Relaxed structures: La2Ni2Zn

Films of La2Ni2Zn with (100) faces were cut to different thicknesses. Each has the bulk's composition, and bare surfaces. The in-plane lattice was held at the bulk's, and all atoms relaxed.

La2Ni2Zn (Immm), relaxed in r2SCAN:
{"group": "Immm", "cell": {"a": 4.402, "b": 5.48, "c": 8.43}, "sites": [["La", "4i", 0, 0, 0.3033], ["Ni", "4g", 0, 0.248, 0], ["Zn", "2b", 0, 0.5, 0.5]]}

La2Ni2Zn (Immm), relaxed in PBEsol:
{"group": "Immm", "cell": {"a": 4.324, "b": 5.402, "c": 8.37}, "sites": [["La", "4i", 0, 0, 0.3028], ["Ni", "4g", 0, 0.253, 0], ["Zn", "2b", 0, 0.5, 0.5]]}

The (100) surface of La2Ni2Zn (Immm), 4.3 Å film, relaxed in r2SCAN:
10
Lattice="5.4801 0 0 0 8.4303 0 0 0 15.162" pbc="T T F"
Zn 0 0 6.235
La 2.74 2.041 6.251
La 2.74 6.389 6.251
Ni 1.144 4.215 7.191
Ni 4.336 4.215 7.191
Ni 1.596 0 7.971
Ni 3.884 0 7.971
La 0 2.174 8.911
Zn 2.74 4.215 8.927
La 0 6.256 8.911

The (100) surface of La2Ni2Zn (Immm), 4.3 Å film, relaxed in PBEsol:
10
Lattice="5.4019 0 0 0 8.3696 0 0 0 15.162" pbc="T T F"
Zn 0 0 6.212
La 2.701 2.002 6.283
La 2.701 6.367 6.283
Ni 1.151 4.185 7.167
Ni 4.25 4.185 7.167
Ni 1.549 0 7.996
Ni 3.852 0 7.996
La 0 2.182 8.879
La 0 6.187 8.879
Zn 2.701 4.185 8.95

The (100) surface of La2Ni2Zn (Immm), 6.5 Å film, relaxed in r2SCAN:
15
Lattice="5.4801 0 0 0 8.4303 0 0 0 17.324" pbc="T T F"
La 2.74 1.917 6.277
La 2.74 6.513 6.277
Zn 0 0 6.668
Ni 1.188 4.215 6.736
Ni 4.292 4.215 6.736
Ni 1.587 0 8.662
Ni 3.893 0 8.662
La 0 2.408 8.662
Zn 2.74 4.215 8.662
La 0 6.022 8.662
Ni 1.188 4.215 10.589
Ni 4.292 4.215 10.589
Zn 0 0 10.656
La 2.74 1.917 11.047
La 2.74 6.513 11.047

The (100) surface of La2Ni2Zn (Immm), 6.5 Å film, relaxed in PBEsol:
15
Lattice="5.4019 0 0 0 8.3696 0 0 0 17.324" pbc="T T F"
La 2.701 1.876 6.332
La 2.701 6.494 6.332
Zn 0 0 6.672
Ni 1.188 4.185 6.741
Ni 4.214 4.185 6.741
Ni 1.547 0 8.662
Ni 3.855 0 8.662
La 0 2.406 8.662
Zn 2.701 4.185 8.662
La 0 5.964 8.662
Ni 1.188 4.185 10.583
Ni 4.214 4.185 10.583
Zn 0 0 10.652
La 2.701 1.876 10.992
La 2.701 6.494 10.992

The (100) surface of La2Ni2Zn (Immm), 8.6 Å film, relaxed in r2SCAN:
20
Lattice="5.4801 0 0 0 8.4303 0 0 0 19.4861" pbc="T T F"
La 2.74 1.926 6.269
La 2.74 6.504 6.269
Zn 0 0 6.542
Ni 1.197 4.215 6.795
Ni 4.284 4.215 6.795
Ni 1.547 0 8.467
Ni 3.933 0 8.467
La 0 2.456 8.714
La 0 5.975 8.714
Zn 2.74 4.215 8.759
Zn 0 0 10.727
La 2.74 1.759 10.772
La 2.74 6.671 10.772
Ni 1.193 4.215 11.019
Ni 4.287 4.215 11.019
Ni 1.543 0 12.691
Ni 3.937 0 12.691
Zn 2.74 4.215 12.944
La 0 2.289 13.217
La 0 6.141 13.217

The (100) surface of La2Ni2Zn (Immm), 8.6 Å film, relaxed in PBEsol:
20
Lattice="5.4019 0 0 0 8.3696 0 0 0 19.4861" pbc="T T F"
La 2.701 1.887 6.353
La 2.701 6.482 6.353
Zn 0 0 6.565
Ni 1.196 4.185 6.821
Ni 4.206 4.185 6.821
Ni 1.505 0 8.511
Ni 3.897 0 8.511
La 0 2.457 8.736
La 0 5.913 8.736
Zn 2.701 4.185 8.788
Zn 0 0 10.698
La 2.701 1.728 10.75
La 2.701 6.642 10.75
Ni 1.196 4.185 10.976
Ni 4.206 4.185 10.976
Ni 1.505 0 12.665
Ni 3.897 0 12.665
Zn 2.701 4.185 12.921
La 0 2.298 13.133
La 0 6.072 13.133
